Computed properties of LiAg2TaSe4 (I-4)

LiAg2TaSe4 was built from LiAg2SbSe4 (I-4) by replacing Sb by Ta.

How was it computed?
Structure relaxed by r2SCAN in the program VASP. Also run on that structure: G0W0@r2SCAN (VASP). Relaxed separately: PBEsol (VASP).

Computing times, on virtual CPUs of a shared Intel Xeon server
Method | k-points | One run
r2SCAN (VASP) | 8×8×8 | 4.5 min on 4 CPUs
PBEsol (VASP) | 8×8×8 | 3.5 min on 2 CPUs
HSE06 (VASP) | 5×5×5 | 39 min on 16 CPUs
r2SCAN0 (VASP) | 3×3×3 | 3.2 min on 16 CPUs
G0W0@r2SCAN (VASP) | 3×3×3 | 13 min on 16 CPUs
evGW0@r2SCAN (VASP) | 3×3×3 | 22 min on 16 CPUs
One run is the wall time to compute the 8-atom cell from scratch, at fixed geometry with those k-points, plus any analysis of its bands, orbitals and charges, which differs between methods. Semilocal runs correct the energies, forces and stresses of r2SCAN0 (VASP) for a coarse k-mesh, and a single run's time leaves them out.

The G0W0@r2SCAN k-mesh misses a band edge, which was reached by a step of 0.18 eV along the r2SCAN bands.

What does the calculation predict?
Property | r2SCAN | G0W0@r2SCAN | PBEsol
Band gap (eV) | 1.39 | 2.15 | 1.03
Formation energy (eV/atom) | −0.680 | n/a | −0.486
Volume per atom (Å³) | 26.04 | n/a | 25.15
Harmonic-mean hole mass (m_e) | 0.87 | n/a | 0.78

In r2SCAN the gap is indirect; the valence edge is mainly Se p and Ag d; the conduction edge is mainly Ta d. The self-consistent evGW0@r2SCAN in the program VASP gives a band gap of 2.28 eV. r2SCAN0 typically makes a semiconductor's gap 0.7 eV too wide. The hybrid r2SCAN0 in the program VASP disagrees on the band gap, giving 2.89 eV.

What is known of its stability?
At 0 K, the machine-learned potential PET-MAD-S 1.6 finds no imaginary vibration in a supercell of 64 atoms.

Where are the atoms?
The crystal is tetragonal (I-4). Its primitive cell in POSCAR format:
LiAg2TaSe4
1.0
-2.9942 2.9942 5.8081
2.9942 -2.9942 5.8081
2.9942 2.9942 -5.8081
Li Se Ag Ta
1 4 2 1
Direct
0 0 0
0.6473 0.1319 0.0375
0.8681 0.9056 0.5153
0.0944 0.6097 0.9625
0.3903 0.3527 0.4847
0.5 0.5 0
0.25 0.75 0.5
0.75 0.25 0.5